Relaxed structures: In4PAsSb2

Hydrostatic pressure was applied to In4PAsSb2. The atoms and the lattice relaxed at each pressure.

In4PAsSb2 (Pmm2), relaxed in r2SCAN+D3(BJ) (our DFT code):
{"group": "Pmm2", "cell": {"a": 4.426, "b": 4.427, "c": 12.451}, "sites": [["As", "1b", 0, 0.5, 0.6117], ["In", "1a", 0, 0, 0.0021], ["In", "1a", 0, 0, 0.4941], ["In", "1d", 0.5, 0.5, 0.2738], ["In", "1d", 0.5, 0.5, 0.73], ["P", "1c", 0.5, 0, 0.3843], ["Sb", "1b", 0, 0.5, 0.1378], ["Sb", "1c", 0.5, 0, 0.8661]]}

In4PAsSb2 (Pmm2), relaxed in MS1 (VASP):
{"group": "Pmm2", "cell": {"a": 4.44, "b": 4.455, "c": 12.578}, "sites": [["As", "1c", 0.5, 0, 0.387], ["In", "1a", 0, 0, 0.5059], ["In", "1a", 0, 0, 0.9984], ["In", "1d", 0.5, 0.5, 0.269], ["In", "1d", 0.5, 0.5, 0.728], ["P", "1b", 0, 0.5, 0.6161], ["Sb", "1b", 0, 0.5, 0.1328], ["Sb", "1c", 0.5, 0, 0.8629]]}

In4PAsSb2 (Pmm2), relaxed in HSE06 (our DFT code):
{"group": "Pmm2", "cell": {"a": 4.438, "b": 4.439, "c": 12.538}, "sites": [["As", "1b", 0, 0.5, 0.6121], ["In", "1a", 0, 0, 0.0021], ["In", "1a", 0, 0, 0.4941], ["In", "1d", 0.5, 0.5, 0.2732], ["In", "1d", 0.5, 0.5, 0.7306], ["P", "1c", 0.5, 0, 0.3839], ["Sb", "1b", 0, 0.5, 0.1374], ["Sb", "1c", 0.5, 0, 0.8665]]}

In4PAsSb2 (Pmm2), relaxed in r2SCANh (our DFT code):
{"group": "Pmm2", "cell": {"a": 4.43, "b": 4.43, "c": 12.508}, "sites": [["As", "1b", 0, 0.5, 0.612], ["In", "1a", 0, 0, 0.002], ["In", "1a", 0, 0, 0.4943], ["In", "1d", 0.5, 0.5, 0.2734], ["In", "1d", 0.5, 0.5, 0.7303], ["P", "1c", 0.5, 0, 0.3841], ["Sb", "1b", 0, 0.5, 0.1375], ["Sb", "1c", 0.5, 0, 0.8663]]}

In4PAsSb2 (Pmm2), at 1.5 GPa, relaxed in r2SCAN (our DFT code):
{"group": "Pmm2", "cell": {"a": 4.409, "b": 4.409, "c": 12.399}, "sites": [["As", "1b", 0, 0.5, 0.6117], ["In", "1a", 0, 0, 0.0021], ["In", "1a", 0, 0, 0.4941], ["In", "1d", 0.5, 0.5, 0.2739], ["In", "1d", 0.5, 0.5, 0.73], ["P", "1c", 0.5, 0, 0.3843], ["Sb", "1b", 0, 0.5, 0.1378], ["Sb", "1c", 0.5, 0, 0.8661]]}

In4PAsSb2 (Pmm2), at 1.5 GPa, relaxed in PBEsol (our DFT code):
{"group": "Pmm2", "cell": {"a": 4.387, "b": 4.387, "c": 12.345}, "sites": [["As", "1b", 0, 0.5, 0.6116], ["In", "1a", 0, 0, 0.0022], ["In", "1a", 0, 0, 0.4938], ["In", "1d", 0.5, 0.5, 0.2743], ["In", "1d", 0.5, 0.5, 0.7298], ["P", "1c", 0.5, 0, 0.3842], ["Sb", "1b", 0, 0.5, 0.1379], ["Sb", "1c", 0.5, 0, 0.8662]]}

In4PAsSb2 (Pmm2), at 1.5 GPa, relaxed in r2SCAN+D3(BJ) (our DFT code):
{"group": "Pmm2", "cell": {"a": 4.389, "b": 4.389, "c": 12.338}, "sites": [["As", "1b", 0, 0.5, 0.6116], ["In", "1a", 0, 0, 0.0021], ["In", "1a", 0, 0, 0.4941], ["In", "1d", 0.5, 0.5, 0.2741], ["In", "1d", 0.5, 0.5, 0.7298], ["P", "1c", 0.5, 0, 0.3844], ["Sb", "1b", 0, 0.5, 0.1379], ["Sb", "1c", 0.5, 0, 0.8661]]}

In4PAsSb2 (Pmm2), at 1.5 GPa, relaxed in MS1 (VASP):
{"group": "Pmm2", "cell": {"a": 4.396, "b": 4.41, "c": 12.473}, "sites": [["As", "1c", 0.5, 0, 0.387], ["In", "1a", 0, 0, 0.5058], ["In", "1a", 0, 0, 0.9984], ["In", "1d", 0.5, 0.5, 0.2691], ["In", "1d", 0.5, 0.5, 0.7279], ["P", "1b", 0, 0.5, 0.6161], ["Sb", "1b", 0, 0.5, 0.1329], ["Sb", "1c", 0.5, 0, 0.8629]]}

In4PAsSb2 (Pmm2), at 1.5 GPa, relaxed in HSE06 (our DFT code):
{"group": "Pmm2", "cell": {"a": 4.399, "b": 4.4, "c": 12.425}, "sites": [["As", "1b", 0, 0.5, 0.612], ["In", "1a", 0, 0, 0.0021], ["In", "1a", 0, 0, 0.494], ["In", "1d", 0.5, 0.5, 0.2735], ["In", "1d", 0.5, 0.5, 0.7304], ["P", "1c", 0.5, 0, 0.384], ["Sb", "1b", 0, 0.5, 0.1376], ["Sb", "1c", 0.5, 0, 0.8664]]}

In4PAsSb2 (Pmm2), at 1.5 GPa, relaxed in r2SCANh (our DFT code):
{"group": "Pmm2", "cell": {"a": 4.392, "b": 4.393, "c": 12.396}, "sites": [["As", "1b", 0, 0.5, 0.6119], ["In", "1a", 0, 0, 0.002], ["In", "1a", 0, 0, 0.4942], ["In", "1d", 0.5, 0.5, 0.2737], ["In", "1d", 0.5, 0.5, 0.7301], ["P", "1c", 0.5, 0, 0.3842], ["Sb", "1b", 0, 0.5, 0.1376], ["Sb", "1c", 0.5, 0, 0.8662]]}

In4PAsSb2 (Pmm2), at 3 GPa, relaxed in r2SCAN (our DFT code):
{"group": "Pmm2", "cell": {"a": 4.374, "b": 4.375, "c": 12.296}, "sites": [["As", "1b", 0, 0.5, 0.6116], ["In", "1a", 0, 0, 0.0021], ["In", "1a", 0, 0, 0.494], ["In", "1d", 0.5, 0.5, 0.2742], ["In", "1d", 0.5, 0.5, 0.7297], ["P", "1c", 0.5, 0, 0.3844], ["Sb", "1b", 0, 0.5, 0.1379], ["Sb", "1c", 0.5, 0, 0.8661]]}

In4PAsSb2 (Pmm2), at 3 GPa, relaxed in PBEsol (our DFT code):
{"group": "Pmm2", "cell": {"a": 4.352, "b": 4.352, "c": 12.238}, "sites": [["As", "1c", 0.5, 0, 0.3885], ["In", "1a", 0, 0, 0.5063], ["In", "1a", 0, 0, 0.9978], ["In", "1d", 0.5, 0.5, 0.2705], ["In", "1d", 0.5, 0.5, 0.7255], ["P", "1b", 0, 0.5, 0.6157], ["Sb", "1b", 0, 0.5, 0.1339], ["Sb", "1c", 0.5, 0, 0.862]]}

In4PAsSb2 (Pmm2), at 3 GPa, relaxed in r2SCAN+D3(BJ) (our DFT code):
{"group": "Pmm2", "cell": {"a": 4.356, "b": 4.357, "c": 12.236}, "sites": [["As", "1b", 0, 0.5, 0.6115], ["In", "1a", 0, 0, 0.0021], ["In", "1a", 0, 0, 0.494], ["In", "1d", 0.5, 0.5, 0.2744], ["In", "1d", 0.5, 0.5, 0.7296], ["P", "1c", 0.5, 0, 0.3845], ["Sb", "1b", 0, 0.5, 0.138], ["Sb", "1c", 0.5, 0, 0.866]]}

In4PAsSb2 (Pmm2), at 3 GPa, relaxed in MS1 (VASP):
{"group": "Pmm2", "cell": {"a": 4.365, "b": 4.368, "c": 12.354}, "sites": [["As", "1c", 0.5, 0, 0.3872], ["In", "1a", 0, 0, 0.5059], ["In", "1a", 0, 0, 0.9985], ["In", "1d", 0.5, 0.5, 0.2685], ["In", "1d", 0.5, 0.5, 0.7274], ["P", "1b", 0, 0.5, 0.6162], ["Sb", "1b", 0, 0.5, 0.1332], ["Sb", "1c", 0.5, 0, 0.8631]]}

In4PAsSb2 (Pmm2), at 3 GPa, relaxed in HSE06 (our DFT code):
{"group": "Pmm2", "cell": {"a": 4.365, "b": 4.365, "c": 12.321}, "sites": [["As", "1b", 0, 0.5, 0.6119], ["In", "1a", 0, 0, 0.0021], ["In", "1a", 0, 0, 0.494], ["In", "1d", 0.5, 0.5, 0.2738], ["In", "1d", 0.5, 0.5, 0.7302], ["P", "1c", 0.5, 0, 0.3841], ["Sb", "1b", 0, 0.5, 0.1377], ["Sb", "1c", 0.5, 0, 0.8663]]}

In4PAsSb2 (Pmm2), at 3 GPa, relaxed in r2SCANh (our DFT code):
{"group": "Pmm2", "cell": {"a": 4.359, "b": 4.36, "c": 12.296}, "sites": [["As", "1b", 0, 0.5, 0.6118], ["In", "1a", 0, 0, 0.002], ["In", "1a", 0, 0, 0.4941], ["In", "1d", 0.5, 0.5, 0.2739], ["In", "1d", 0.5, 0.5, 0.7299], ["P", "1c", 0.5, 0, 0.3843], ["Sb", "1b", 0, 0.5, 0.1377], ["Sb", "1c", 0.5, 0, 0.8661]]}

In4PAsSb2 (Pmm2), at 6 GPa, relaxed in r2SCAN (our DFT code):
{"group": "Pmm2", "cell": {"a": 4.317, "b": 4.317, "c": 12.11}, "sites": [["As", "1b", 0, 0.5, 0.6114], ["In", "1a", 0, 0, 0.0021], ["In", "1a", 0, 0, 0.4939], ["In", "1d", 0.5, 0.5, 0.2746], ["In", "1d", 0.5, 0.5, 0.7294], ["P", "1c", 0.5, 0, 0.3846], ["Sb", "1b", 0, 0.5, 0.1381], ["Sb", "1c", 0.5, 0, 0.8659]]}

In4PAsSb2 (Pmm2), at 6 GPa, relaxed in PBEsol (our DFT code):
{"group": "Pmm2", "cell": {"a": 4.295, "b": 4.295, "c": 12.029}, "sites": [["As", "1b", 0, 0.5, 0.6113], ["In", "1a", 0, 0, 0.0022], ["In", "1a", 0, 0, 0.4936], ["In", "1d", 0.5, 0.5, 0.2749], ["In", "1d", 0.5, 0.5, 0.7293], ["P", "1c", 0.5, 0, 0.3845], ["Sb", "1b", 0, 0.5, 0.1382], ["Sb", "1c", 0.5, 0, 0.866]]}

In4PAsSb2 (Pmm2), at 6 GPa, relaxed in r2SCAN+D3(BJ) (our DFT code):
{"group": "Pmm2", "cell": {"a": 4.3, "b": 4.301, "c": 12.057}, "sites": [["As", "1b", 0, 0.5, 0.6113], ["In", "1a", 0, 0, 0.0021], ["In", "1a", 0, 0, 0.4939], ["In", "1d", 0.5, 0.5, 0.2749], ["In", "1d", 0.5, 0.5, 0.7292], ["P", "1c", 0.5, 0, 0.3846], ["Sb", "1b", 0, 0.5, 0.1382], ["Sb", "1c", 0.5, 0, 0.8658]]}

In4PAsSb2 (Pmm2), at 6 GPa, relaxed in MS1 (VASP):
{"group": "Pmm2", "cell": {"a": 4.308, "b": 4.308, "c": 12.158}, "sites": [["As", "1c", 0.5, 0, 0.3874], ["In", "1a", 0, 0, 0.5054], ["In", "1a", 0, 0, 0.9982], ["In", "1d", 0.5, 0.5, 0.2691], ["In", "1d", 0.5, 0.5, 0.7273], ["P", "1b", 0, 0.5, 0.6161], ["Sb", "1b", 0, 0.5, 0.1334], ["Sb", "1c", 0.5, 0, 0.8631]]}

In4PAsSb2 (Pmm2), at 6 GPa, relaxed in HSE06 (our DFT code):
{"group": "Pmm2", "cell": {"a": 4.306, "b": 4.307, "c": 12.142}, "sites": [["As", "1b", 0, 0.5, 0.6117], ["In", "1a", 0, 0, 0.0021], ["In", "1a", 0, 0, 0.4938], ["In", "1d", 0.5, 0.5, 0.2742], ["In", "1d", 0.5, 0.5, 0.7298], ["P", "1c", 0.5, 0, 0.3842], ["Sb", "1b", 0, 0.5, 0.1378], ["Sb", "1c", 0.5, 0, 0.8662]]}

In4PAsSb2 (Pmm2), at 6 GPa, relaxed in r2SCANh (our DFT code):
{"group": "Pmm2", "cell": {"a": 4.302, "b": 4.304, "c": 12.118}, "sites": [["As", "1b", 0, 0.5, 0.6116], ["In", "1a", 0, 0, 0.0021], ["In", "1a", 0, 0, 0.494], ["In", "1d", 0.5, 0.5, 0.2744], ["In", "1d", 0.5, 0.5, 0.7296], ["P", "1c", 0.5, 0, 0.3844], ["Sb", "1b", 0, 0.5, 0.1379], ["Sb", "1c", 0.5, 0, 0.866]]}
